Relaxed structures: TaNbC

Biaxial strain was applied to TaNbC in the (11-20) plane. Positive strain is tensile. The atoms and the rest of the lattice relaxed, so that the only stress is the imposed one.

TaNbC (P-3m1), -1.5% biaxial strain in the (11-20) plane, relaxed in PBE:
{"group": "C2/m", "cell": {"a": 5.343, "b": 3.164, "c": 9.796, "beta": 90.0}, "sites": [["C", "4i", 0.0006, 0, 0.7514], ["Nb", "4i", 0.1678, 0.5, 0.6245], ["Ta", "4i", 0.1663, 0.5, 0.1231]]}

TaNbC (P-3m1), -0.75% biaxial strain in the (11-20) plane, relaxed in PBE:
{"group": "C2/m", "cell": {"a": 5.383, "b": 3.149, "c": 9.87, "beta": 90.0}, "sites": [["C", "4i", 0.0002, 0, 0.7516], ["Nb", "4i", 0.1672, 0.5, 0.6249], ["Ta", "4i", 0.1667, 0.5, 0.1233]]}

TaNbC (P-3m1), +0.75% biaxial strain in the (11-20) plane, relaxed in PBE:
{"group": "C2/m", "cell": {"a": 5.465, "b": 3.116, "c": 10.02, "beta": 90.0}, "sites": [["C", "4i", 0, 0, 0.7519], ["Nb", "4i", 0.1665, 0.5, 0.6258], ["Ta", "4i", 0.1666, 0.5, 0.1239]]}

TaNbC (P-3m1), +1.5% biaxial strain in the (11-20) plane, relaxed in PBE:
{"group": "C2/m", "cell": {"a": 5.505, "b": 3.103, "c": 10.094, "beta": 90.0}, "sites": [["C", "4i", 0.0003, 0, 0.248], ["Nb", "4i", 0.166, 0.5, 0.6264], ["Ta", "4i", 0.1668, 0.5, 0.1242]]}

TaNbC (P-3m1), +1.5% biaxial strain in the (11-20) plane, other dimensions held, relaxed in PBE:
{"group": "C2/m", "cell": {"a": 5.505, "b": 3.131, "c": 10.094, "beta": 90.0}, "sites": [["C", "4i", 0.0003, 0, 0.2479], ["Nb", "4i", 0.166, 0.5, 0.6266], ["Ta", "4i", 0.1668, 0.5, 0.1244]]}
